Relaxed structures: Sn3Pt2S7Se3

In Sn3Pt2S7Se3, every Sn atom was replaced by Zr or Hf. Each began in the structure of Sn3Pt2S7Se3, and the atoms and the lattice relaxed within its symmetry.

Sn3Pt2S7Se3 (P3m1), relaxed in rev-vdW-DF2 (Quantum ESPRESSO):
{"group": "P3m1", "cell": {"a": 3.691, "c": 28.083}, "sites": [["Pt", "1a", 0, 0, 0.4095], ["Pt", "1a", 0, 0, 0.7894], ["S", "1b", "1/3", "2/3", 0.0438], ["S", "1b", "1/3", "2/3", 0.451], ["S", "1b", "1/3", "2/3", 0.6518], ["S", "1c", "2/3", "1/3", 0.3679], ["S", "1c", "2/3", "1/3", 0.5462], ["S", "1c", "2/3", "1/3", 0.7471], ["S", "1c", "2/3", "1/3", 0.9381], ["Se", "1b", "1/3", "2/3", 0.268], ["Se", "1b", "1/3", "2/3", 0.836], ["Se", "1c", "2/3", "1/3", 0.1514], ["Sn", "1a", 0, 0, 0.2097], ["Sn", "1a", 0, 0, 0.5991], ["Sn", "1a", 0, 0, 0.9911]]}

Sn3Pt2S7Se3 (P3m1), relaxed in r2SCAN+D3(BJ) (VASP):
{"group": "P3m1", "cell": {"a": 3.66, "c": 28.553}, "sites": [["Pt", "1a", 0, 0, 0.4085], ["Pt", "1a", 0, 0, 0.7902], ["S", "1b", "1/3", "2/3", 0.0433], ["S", "1b", "1/3", "2/3", 0.4493], ["S", "1b", "1/3", "2/3", 0.65], ["S", "1c", "2/3", "1/3", 0.3676], ["S", "1c", "2/3", "1/3", 0.5477], ["S", "1c", "2/3", "1/3", 0.7486], ["S", "1c", "2/3", "1/3", 0.9408], ["Se", "1b", "1/3", "2/3", 0.2658], ["Se", "1b", "1/3", "2/3", 0.8362], ["Se", "1c", "2/3", "1/3", 0.1519], ["Sn", "1a", 0, 0, 0.2089], ["Sn", "1a", 0, 0, 0.5989], ["Sn", "1a", 0, 0, 0.9921]]}

Zr3Pt2S7Se3 (P3m1), relaxed in rev-vdW-DF2 (Quantum ESPRESSO):
{"group": "P3m1", "cell": {"a": 3.657, "c": 28.153}, "sites": [["Pt", "1a", 0, 0, 0.4066], ["Pt", "1a", 0, 0, 0.7914], ["S", "1b", "1/3", "2/3", 0.0458], ["S", "1b", "1/3", "2/3", 0.4487], ["S", "1b", "1/3", "2/3", 0.6505], ["S", "1c", "2/3", "1/3", 0.3645], ["S", "1c", "2/3", "1/3", 0.5463], ["S", "1c", "2/3", "1/3", 0.7486], ["S", "1c", "2/3", "1/3", 0.9416], ["Se", "1b", "1/3", "2/3", 0.2663], ["Se", "1b", "1/3", "2/3", 0.8386], ["Se", "1c", "2/3", "1/3", 0.1503], ["Zr", "1a", 0, 0, 0.2083], ["Zr", "1a", 0, 0, 0.5985], ["Zr", "1a", 0, 0, 0.9939]]}

Hf3Pt2S7Se3 (P3m1), relaxed in rev-vdW-DF2 (Quantum ESPRESSO):
{"group": "P3m1", "cell": {"a": 3.639, "c": 28.373}, "sites": [["Hf", "1a", 0, 0, 0.208], ["Hf", "1a", 0, 0, 0.5984], ["Hf", "1a", 0, 0, 0.9945], ["Pt", "1a", 0, 0, 0.4066], ["Pt", "1a", 0, 0, 0.7913], ["S", "1b", "1/3", "2/3", 0.0454], ["S", "1b", "1/3", "2/3", 0.4487], ["S", "1b", "1/3", "2/3", 0.6493], ["S", "1c", "2/3", "1/3", 0.3645], ["S", "1c", "2/3", "1/3", 0.5473], ["S", "1c", "2/3", "1/3", 0.7485], ["S", "1c", "2/3", "1/3", 0.9433], ["Se", "1b", "1/3", "2/3", 0.2648], ["Se", "1b", "1/3", "2/3", 0.8385], ["Se", "1c", "2/3", "1/3", 0.1511]]}

Hf3Pt2S7Se3 (P3m1), relaxed in r2SCAN+D3(BJ) (VASP):
{"group": "P3m1", "cell": {"a": 3.626, "c": 28.51}, "sites": [["Hf", "1a", 0, 0, 0.2075], ["Hf", "1a", 0, 0, 0.5986], ["Hf", "1a", 0, 0, 0.9945], ["Pt", "1a", 0, 0, 0.4063], ["Pt", "1a", 0, 0, 0.7918], ["S", "1b", "1/3", "2/3", 0.0446], ["S", "1b", "1/3", "2/3", 0.4478], ["S", "1b", "1/3", "2/3", 0.6487], ["S", "1c", "2/3", "1/3", 0.3648], ["S", "1c", "2/3", "1/3", 0.5483], ["S", "1c", "2/3", "1/3", 0.7495], ["S", "1c", "2/3", "1/3", 0.9442], ["Se", "1b", "1/3", "2/3", 0.2637], ["Se", "1b", "1/3", "2/3", 0.8386], ["Se", "1c", "2/3", "1/3", 0.1512]]}
